Relaxed structures: SrLaIr

One point defect at a time was put into SrLaIr: Ir vacancy; La-on-Ir antisite; La interstitial. The perfect cell has 27 atoms. Its lattice was held, and the atoms relaxed.

A neutral Ir vacancy in SrLaIr (P3m1), 27-atom cell, relaxed in r2SCAN:
{"group": "R3m", "cell": {"a": 12.738, "c": 20.929}, "sites": [["Ir", "3a", 0, 0, 0.5314], ["Ir", "3a", 0, 0, 0.8689], ["Ir", "18c", 0.0019, 0.3286, 0.1991], ["La", "9b", 0.097, 0.5485, 0.9308], ["La", "9b", 0.1097, 0.5549, 0.5982], ["La", "9b", 0.1099, 0.2198, 0.5955], ["Sr", "9b", 0.2199, 0.4398, 0.7768], ["Sr", "9b", 0.2215, 0.1108, 0.7812], ["Sr", "9b", 0.2218, 0.1109, 0.4438]]}

A neutral Ir vacancy in SrLaIr (P3m1), 27-atom cell, relaxed in PBEsol:
{"group": "R3m", "cell": {"a": 12.6, "c": 20.234}, "sites": [["Ir", "3a", 0, 0, 0.1979], ["Ir", "3a", 0, 0, 0.5353], ["Ir", "18c", 0.0017, 0.3288, 0.8655], ["La", "9b", 0.0992, 0.5496, 0.5988], ["La", "9b", 0.1096, 0.5548, 0.2662], ["La", "9b", 0.11, 0.2199, 0.2638], ["Sr", "9b", 0.2203, 0.4406, 0.4424], ["Sr", "9b", 0.2216, 0.1108, 0.4463], ["Sr", "9b", 0.2218, 0.1109, 0.1093]]}

A neutral La-on-Ir antisite in SrLaIr (P3m1), 27-atom cell, relaxed in r2SCAN:
27
Lattice="0 7.3544 6.9765 -6.3691 3.6772 -6.9765 -6.3691 -3.6772 6.9765" pbc="T T T"
La -6.568 6.215 -3.756
La -8.451 2.616 -3.739
La -4.407 1.668 -2.939
Sr -10.593 3.736 0.025
Sr -6.533 3.688 -0.005
Sr -4.358 -0.048 0.291
Ir -4.29 4.9 1.664
La -9.894 0.129 1.84
Ir -6.951 1.196 1.77
Ir -2.194 1.368 1.82
Ir -8.55 5.028 1.864
Ir -6.049 9.057 1.997
La -6.282 6.158 2.959
La -4.375 2.533 3.09
La -2.184 6.08 3.087
La -6.476 -1.136 3.277
La -10.731 6.161 3.273
La -8.27 2.86 3.436
Sr -7.936 7.073 6.173
Sr -0.328 7.421 6.783
Sr -8.531 0.09 6.858
Sr -10.638 3.834 6.977
Sr -6.306 3.702 7.142
Sr -2.139 3.848 7.116
Ir -6.402 1.174 8.8
Ir -8.685 5.101 8.925
Ir -4.256 4.953 9.023

A neutral La-on-Ir antisite in SrLaIr (P3m1), 27-atom cell, relaxed in PBEsol:
27
Lattice="0 7.2747 6.7445 -6.3001 3.6373 -6.7445 -6.3001 -3.6373 6.7445" pbc="T T T"
La -8.331 2.586 -3.587
La -6.499 6.145 -3.603
La -4.28 1.622 -2.813
Sr -6.456 3.639 -0.036
Sr -10.464 3.683 0.004
Sr -4.331 -0.063 0.284
Ir -4.241 4.835 1.589
Ir -6.891 1.177 1.712
La -9.839 0.179 1.813
Ir -2.186 1.355 1.757
Ir -8.452 4.995 1.789
Ir -5.958 8.966 1.906
La -6.203 6.12 2.874
La -4.356 2.495 3.018
La -2.161 6.004 2.996
La -6.416 -1.131 3.201
La -10.619 6.08 3.199
La -8.188 2.855 3.36
Sr -7.875 6.968 5.976
Sr -0.343 7.354 6.524
Sr -8.428 0.093 6.592
Sr -10.53 3.775 6.697
Sr -6.224 3.666 6.887
Sr -2.112 3.828 6.851
Ir -6.327 1.157 8.491
Ir -8.596 5.046 8.597
Ir -4.204 4.898 8.754

A neutral La interstitial in SrLaIr (P3m1), 27-atom cell, relaxed in r2SCAN:
28
Lattice="0 7.3544 6.9765 -6.3691 3.6772 -6.9765 -6.3691 -3.6772 6.9765" pbc="T T T"
La -8.482 2.355 -3.848
La -4.243 2.393 -3.785
La -6.783 6.127 -3.488
Sr -6.361 3.642 -0.22
Ir -4.22 4.908 1.588
La -10.19 2.357 1.733
Ir -6.324 8.576 1.743
Ir -2.178 1.158 1.799
Ir -6.831 1.319 1.804
Ir -8.512 4.545 1.808
La -4.353 2.509 2.862
La -2.135 6.019 2.967
La -6.345 6.08 2.968
La -6.498 -1.238 3.087
La -10.621 5.931 3.088
La -7.892 2.535 3.973
Ir -10.517 1.373 4.354
Sr -4.234 0.67 6.137
Sr -10.671 3.612 6.728
Sr -8.358 7.073 6.692
Sr -8.504 -0.13 6.818
Sr -0.14 7.299 6.868
Sr -4.353 7.272 7.022
Sr -6.313 3.642 7.142
Sr -2.163 3.719 7.056
Ir -6.121 0.764 8.625
Ir -8.584 4.827 8.721
Ir -4.286 4.847 8.875

A neutral La interstitial in SrLaIr (P3m1), 27-atom cell, relaxed in PBEsol:
28
Lattice="0 7.2747 6.7445 -6.3001 3.6373 -6.7445 -6.3001 -3.6373 6.7445" pbc="T T T"
La -8.388 2.323 -3.659
La -4.184 2.37 -3.642
La -6.721 6.043 -3.358
Sr -6.279 3.603 -0.269
Ir -4.162 4.864 1.48
La -10.082 2.276 1.641
Ir -2.194 1.13 1.749
Ir -6.815 1.34 1.722
Ir -8.397 4.465 1.736
Ir -6.265 8.49 1.701
La -4.353 2.504 2.765
La -2.079 5.923 2.883
La -6.261 5.998 2.886
La -6.431 -1.191 3.015
La -10.489 5.856 3.008
La -7.837 2.551 3.902
Ir -10.406 1.351 4.266
Sr -4.145 0.699 5.912
Sr -8.263 6.967 6.425
Sr -10.571 3.619 6.497
Sr -8.392 -0.15 6.568
Sr -0.153 7.225 6.628
Sr -2.138 3.688 6.811
Sr -4.326 7.189 6.76
Sr -6.221 3.606 6.895
Ir -6.039 0.754 8.321
Ir -8.472 4.767 8.437
Ir -4.239 4.798 8.607
